Monoclinic GaAlInB2N5 from first principles

This crystal was derived from GaAl2B2N5 (Cm; itself made from BN by substitution) by replacing 50% of the Al by In in an ordered pattern.

Method
Our DFT code relaxed the cell in r2SCAN, with our DFT code's soft PAW datasets, plane waves to 500 eV, Gaussian smearing of 0.02 eV. That geometry also served for the hybrid HSE06 (our DFT code). A copy was also relaxed with PBEsol (our DFT code).

Computing times, on virtual CPUs of a shared Intel Xeon server
Method | k-points | One run
r2SCAN (our DFT code) | 9×6×9 | 3.3 min on 1 CPU
PBEsol (our DFT code) | 9×6×9 | 2.4 min on 1 CPU
r2SCAN+D3(BJ) (our DFT code) | 9×6×9 | 1.8 min on 1 CPU
rMGGAC (VASP) | 9×6×9 | not given
HSE06 (our DFT code) | 5×4×5 | 2.4 min on 1 CPU
DSH (our DFT code) | 5×4×5 | 3.4 min on 1 CPU
One run is the wall time to compute the 10-atom cell from scratch, at fixed geometry with those k-points, plus any analysis of its bands, orbitals and charges, which differs between methods. One run of DSH (our DFT code) leaves out the run for its permittivity.

Structure
data_GaAlInB2N5
_symmetry_space_group_name_H-M 'Cm'
_symmetry_Int_Tables_number 8
_cell_length_a 15.486
_cell_length_b 2.948
_cell_length_c 4.299
_cell_angle_alpha 90
_cell_angle_beta 106.01
_cell_angle_gamma 90
loop_
_atom_site_label
_atom_site_fract_x
_atom_site_fract_y
_atom_site_fract_z
B1 0.7901 0 0.794
B2 0.609 0 0.6273
N1 0.5254 0 0.7554
N2 0.8841 0 0.047
N3 0.2864 0 0.586
N4 0.7006 0 0.9194
N5 0.1031 0 0.4068
In1 0.3982 0 0.4057
Al1 0.1964 0 0.1968
Ga1 0.0067 0 0.0115

Properties
Band gap (eV): r2SCAN gives 2.32, HSE06 gives 3.19, PBEsol gives 1.87
Formation energy (eV/atom): r2SCAN gives −0.628, PBEsol gives −0.599
Volume per atom (Å³): r2SCAN gives 9.43, PBEsol gives 9.38
Mean static permittivity: r2SCAN gives 17.6, PBEsol gives 14.1
Bulk modulus (GPa): PBEsol gives 225

In r2SCAN the gap is indirect; the valence edge is mainly N p. Local-orbital LDA in the program CP2K disagrees on the formation energy, giving −0.860 eV/atom.

Stability
At 0 K, r2SCAN finds no imaginary vibration at the zone centre.